Computed properties of GaAlB2N4 (P1)

This crystal was derived from GaAlB2N4 (Cm; itself made from AlN by substitution) by rearranging the B and Al atoms into a pattern of space group P1.

VASP relaxed the cell in PBEsol, with PBE PAW potentials (B, N, Al, Ga_d), a 520 eV cutoff, Gaussian smearing of 0.02 eV. That geometry also served for the hybrid HSE06@PBE (GPAW). A copy was also relaxed with the machine-learned potential PET-MAD-S 1.6.

Computing times, on virtual CPUs of a shared server
Method | k-points | One run
PBEsol (VASP) | 6×6×5 | not given
MS2 (GPAW) | 6×6×5 | 17 min on 8 CPUs
HSE06@PBE (GPAW) | 3×3×3 | 5.1 min on 2 CPUs
PET-MAD-S 1.6 | n/a | under 1 s on 1 CPU
One run is the wall time to compute the 16-atom cell from scratch, at fixed geometry with those k-points, plus any analysis of its bands, orbitals and charges, which differs between methods.

The crystal is triclinic (P1). Its primitive cell in extended XYZ format, in Å:
16
Lattice="4.7574 2.6898 -0.1763 3.1838 -0.7767 4.5098 1.6239 -5.6212 0.0742" pbc="T T T"
B 7.581 -2.804 2.529
B 3.601 -0.627 3.31
B 5.461 -1.254 0.22
B 4.627 1.074 0.899
Al 6.692 0.028 2.534
Al 4.831 -3.347 2.942
N 6.327 -3.379 1.854
N 5.444 -0.12 1.131
N 3.203 -3.968 2.29
N 2.458 -0.841 2.365
N 4.542 -1.647 3.643
N 5.14 -4.922 4.109
N 7.396 -2.684 4.204
N 3.472 0.92 -0.064
Ga 3.611 -3.628 0.44
Ga 2.762 -0.771 0.426

Property | PBEsol | HSE06@PBE | PET-MAD-S 1.6
Band gap (eV) | 3.09 | 4.51 | n/a
Formation energy (eV/atom) | −0.923 | n/a | −0.969
Volume per atom (Å³) | 8.90 | n/a | 8.90
Bulk modulus (GPa) | n/a | n/a | 209

In PBEsol the gap is indirect; the valence edge is mainly N p.

At 0 K, PET-MAD-S 1.6 finds no imaginary vibration in a supercell of 32 atoms. In PBEsol another ordering, of space group P1, lies 6 meV/atom lower.